Relaxed structures: CuMnSb

In CuMnSb, every Cu atom was replaced by Ni, Pt or Au. Each began in the structure of CuMnSb, and the atoms and the lattice relaxed within its symmetry.

CuMnSb (I-4m2), spin-polarized, relaxed in LDA (our DFT code):
{"group": "I-4m2", "cell": {"a": 4.177, "c": 5.842}, "sites": [["Cu", "2d", 0, 0.5, 0.75], ["Mn", "2b", 0, 0, 0.5], ["Sb", "2a", 0, 0, 0]]}

CuMnSb (I-4m2), spin-polarized, relaxed in r2SCAN (our DFT code):
{"group": "I-4m2", "cell": {"a": 4.3, "c": 6.085}, "sites": [["Cu", "2d", 0, 0.5, 0.75], ["Mn", "2b", 0, 0, 0.5], ["Sb", "2a", 0, 0, 0]]}

NiMnSb (I-4m2), spin-polarized, not the ground state, relaxed in PBE (VASP):
{"group": "I-4m2", "cell": {"a": 4.208, "c": 5.884}, "sites": [["Mn", "2b", 0, 0, 0.5], ["Ni", "2d", 0, 0.5, 0.75], ["Sb", "2a", 0, 0, 0]]}

NiMnSb (I-4m2), spin-polarized, not the ground state, relaxed in LDA (our DFT code):
{"group": "I-4m2", "cell": {"a": 4.081, "c": 5.713}, "sites": [["Mn", "2b", 0, 0, 0.5], ["Ni", "2d", 0, 0.5, 0.75], ["Sb", "2a", 0, 0, 0]]}

PtMnSb (I-4m2), spin-polarized, not the ground state, relaxed in PBE (VASP):
{"group": "I-4m2", "cell": {"a": 4.448, "c": 6.172}, "sites": [["Mn", "2b", 0, 0, 0.5], ["Pt", "2d", 0, 0.5, 0.75], ["Sb", "2a", 0, 0, 0]]}

PtMnSb (I-4m2), spin-polarized, not the ground state, relaxed in LDA (our DFT code):
{"group": "I-4m2", "cell": {"a": 4.351, "c": 5.994}, "sites": [["Mn", "2b", 0, 0, 0.5], ["Pt", "2d", 0, 0.5, 0.75], ["Sb", "2a", 0, 0, 0]]}

AuMnSb (I-4m2), spin-polarized, relaxed in LDA (our DFT code):
{"group": "I-4m2", "cell": {"a": 4.487, "c": 6.097}, "sites": [["Au", "2d", 0, 0.5, 0.75], ["Mn", "2b", 0, 0, 0.5], ["Sb", "2a", 0, 0, 0]]}

AuMnSb (I-4m2), spin-polarized, relaxed in r2SCAN (our DFT code):
{"group": "I-4m2", "cell": {"a": 4.557, "c": 6.356}, "sites": [["Au", "2d", 0, 0.5, 0.75], ["Mn", "2b", 0, 0, 0.5], ["Sb", "2a", 0, 0, 0]]}

AuMnSb (I-4m2), held on the lattice of CuMnSb, spin-polarized, relaxed in PBE (VASP):
{"group": "I-4m2", "cell": {"a": 4.321, "c": 6.056}, "sites": [["Au", "2d", 0, 0.5, 0.75], ["Mn", "2b", 0, 0, 0.5], ["Sb", "2a", 0, 0, 0]]}

AuMnSb (I-4m2), held on the lattice of CuMnSb, spin-polarized, relaxed in LDA (our DFT code):
{"group": "I-4m2", "cell": {"a": 4.176, "c": 5.843}, "sites": [["Au", "2d", 0, 0.5, 0.75], ["Mn", "2b", 0, 0, 0.5], ["Sb", "2a", 0, 0, 0]]}
